Relaxed structures: In2TeS

A uniaxial stress strained In2TeS along [001]. Positive strain is tensile. Indices refer to the conventional cell of the ordered crystal (Pmn21). The atoms and the rest of the lattice relaxed, so that the only stress is the imposed one.

In2TeS (Pmn21), -1.2% uniaxial strain along [001], relaxed in PBEsol:
{"group": "Pmn2_1", "cell": {"a": 4.192, "b": 4.759, "c": 11.001}, "sites": [["In", "2a", 0, 0.6835, 0.8775], ["In", "2a", 0, 0.9009, 0.1138], ["S", "2a", 0, 0.7838, 0.652], ["Te", "2a", 0, 0.7229, 0.3567]]}

In2TeS (Pmn21), +1.2% uniaxial strain along [001], relaxed in PBEsol:
{"group": "Pmn2_1", "cell": {"a": 4.195, "b": 4.624, "c": 11.268}, "sites": [["In", "2a", 0, 0.6995, 0.8769], ["In", "2a", 0, 0.8949, 0.1148], ["S", "2a", 0, 0.7781, 0.6525], ["Te", "2a", 0, 0.7248, 0.3558]]}

In2TeS (Pmn21), +2.4% uniaxial strain along [001], relaxed in PBEsol:
{"group": "Pmn2_1", "cell": {"a": 4.193, "b": 4.569, "c": 11.401}, "sites": [["In", "2a", 0, 0.7085, 0.8768], ["In", "2a", 0, 0.8921, 0.1151], ["S", "2a", 0, 0.7762, 0.653], ["Te", "2a", 0, 0.7246, 0.355]]}

In2TeS (Pmn21), +2.4% uniaxial strain along [001], other dimensions held, relaxed in PBEsol:
{"group": "Pmn2_1", "cell": {"a": 4.194, "b": 4.686, "c": 11.401}, "sites": [["In", "2a", 0, 0.7014, 0.8771], ["In", "2a", 0, 0.8935, 0.1147], ["S", "2a", 0, 0.7865, 0.6546], ["Te", "2a", 0, 0.7174, 0.3537]]}
